Orthorhombic Nd3FeO6 from first principles

The starting structure is Materials Project mp-1186277.

Method
VASP relaxed the atoms and the lattice in PBE+U, with PBE PAW potentials (O, Fe_pv, Nd_3), a 520 eV cutoff, Gaussian smearing of 0.05 eV, U = 5.3 eV on Fe d and 3×3×4 k-points along the computed cell's own vectors. r2SCAN was run once at that geometry, with no U, from the same starting spins. The spins are collinear and spin–orbit coupling is left out, so no moment has an orbital part. An atom's moment is the part within a sphere round it, so the atoms' moments needn't add up to the cell's. In a test, such moments on V to Ni lay typically 0.2 to 0.4 μB from measured ordered moments. In a test, a search of spin orders like the one below ended with antiparallel spins for three in four known antiferromagnets, and with parallel ones for seven in eight ferromagnets.

Computing times, on virtual CPUs of a shared server
Method | k-points | Work | Runs | Total CPU time
PBE+U (VASP) | 3×3×4 | 1 cell of 20 atoms, relaxed | 3 | 37 min
r2SCAN (VASP) | 3×3×4 | 1 cell of 20 atoms, fixed geometry | 1 | 27 min
A total includes any relaxation, mostly from another method's geometry, and further runs for band edges, spin states, other properties or references, whose cells and meshes can differ.

The 4f electrons of Nd are frozen in the core, as in Nd³⁺, so no computed moment includes theirs. By Hund's rules the free ion has 3.27 μB, from spin and orbit together, and a crystal's field can lower that. The PBE+U formation energy is against the pure elements, each relaxed by the same method but with no U on Fe. It includes the fitted corrections of Wang et al. (2021) that the Materials Project uses: −0.687 eV for each O and −2.256 eV for each Fe. In a test on known compounds, such values lay typically 0.05 eV per atom from measured enthalpies, and over 0.18 in one case of ten. It doesn't show whether the crystal is stable against other compounds.

Structure
The crystal is orthorhombic (Cmc21). Its 20-atom cell in JSON:
{"lattice_angstrom": [[4.6355, -5.8123, 0.0], [4.6355, 5.8123, 0.0], [0.0, 0.0, 5.6635]], "species": ["O", "O", "O", "O", "O", "O", "O", "O", "O", "O", "O", "O", "Fe", "Fe", "Nd", "Nd", "Nd", "Nd", "Nd", "Nd"], "fractional": [[0.2847, 0.7153, 0.3342], [0.7153, 0.2847, 0.8342], [0.5414, 0.4586, 0.3607], [0.4586, 0.5414, 0.8607], [0.9162, 0.3934, 0.3286], [0.0838, 0.6066, 0.8286], [0.6066, 0.0838, 0.3286], [0.3934, 0.9162, 0.8286], [0.8536, 0.827, 0.3031], [0.1464, 0.173, 0.8031], [0.173, 0.1464, 0.3031], [0.827, 0.8536, 0.8031], [0.692, 0.308, 0.5004], [0.308, 0.692, 0.0004], [0.7994, 0.587, 0.0327], [0.2006, 0.413, 0.5327], [0.413, 0.2006, 0.0327], [0.587, 0.7994, 0.5327], [0.1035, 0.8965, 0.5764], [0.8965, 0.1035, 0.0764]]}

Spin moments in μB, without the 4f electrons of Nd, in the same order of atoms:
PBE+U: 0.12 0.12 0.16 0.16 0.15 0.15 0.15 0.15 0.00 0.00 0.00 0.00 4.17 4.17 0.01 0.01 0.01 0.01 0.01 0.01
r2SCAN: 0.16 0.16 0.20 0.20 0.20 0.20 0.20 0.20 0.00 0.00 0.00 0.00 3.95 3.95 0.01 0.01 0.01 0.01 0.00 0.00

Results
Net spin moment of the 20-atom cell, without the 4f electrons of Nd: PBE+U gives 10.00 μB, r2SCAN gives 10.00 μB
Formation energy: PBE+U gives −3.295 eV/atom
Volume: PBE+U gives 15.26 Å³ per atom

In PBE+U the state given has parallel spins, and a gap at the computed k-points. Its spins started with sizes of 5 μB on Fe. The crystal was first relaxed from a start with parallel spins, and one other pattern of signs was then tried at that geometry. The first state is the one given. The other had antiparallel spins that cancel, and lay 2 meV per atom of Fe above it. So small a difference leaves the true order open. The relaxation kept the symmetry of the atoms and their starting spins. Any distortions of under 0.02 Å were then averaged out.